Crystal record: KPb3 (R-3m)

This crystal was derived from BaPb3 (R-3m) by replacing Ba by K.

Method
The geometry is from r2SCAN (VASP, 520 eV cutoff) under symmetry constraints. Values from PBEsol (VASP) and the machine-learned potential PET-OMAD-S follow a separate relaxation.

Computing times, on virtual CPUs of a shared Intel Xeon server
Method | k-points | One run
r2SCAN (VASP) | 5×5×5 | not given
r2SCAN (GPAW) | 5×5×5 | 24 min on 8 CPUs
PBEsol (VASP) | 5×5×5 | not given
rSCAN (VASP) | 5×5×5 | not given
PET-OMAD-S | n/a | under 1 s on 1 CPU
One run is the wall time to compute the 12-atom cell from scratch, at fixed geometry with those k-points, plus any analysis of its bands, orbitals and charges, which differs between methods.

A machine-learned potential finds that this structure, once disturbed, distorts and gains at least 9 meV per atom. The density of states is a broadened average over interpolated bands, and can be 20% or more from the value at the Fermi level itself. The k-mesh alone can make changes of about 3% in the density of states, so its trend here is hardly resolved.

Structure
The crystal is trigonal, R-3m (No. 166, hexagonal axes), with a = 7.428 Å, c = 25.465 Å. Its sites are K 6c (0, 0, 0.2131), 3a (0, 0, 0); Pb 18h (0.1904, 0.3808, 0.1078), 9e (0, 1/2, 0).

Properties
Property | Method and value
Formation energy (eV/atom) | r2SCAN gives −0.175, PBEsol gives −0.095, PET-OMAD-S gives −0.124
Volume per atom (Å³) | r2SCAN gives 33.80, PBEsol gives 31.78, PET-OMAD-S gives 32.14
Bulk modulus (GPa) | PET-OMAD-S gives 18
Density of states within 0.4 eV of E_F (states/eV per atom) | r2SCAN gives 0.49, PBEsol gives 0.51
Highest phonon at Γ (cm⁻¹) | PET-OMAD-S gives 129

It has no band gap in r2SCAN, and the states at the Fermi level are mainly Pb p. With 7×7×7 k-points in place of 5×5×5, r2SCAN gives a density of states within 0.4 eV of E_F of 0.44 states/eV per atom.

Stability
At 0 K, local-orbital WC in the program SIESTA finds a vibration that is very soft or unstable.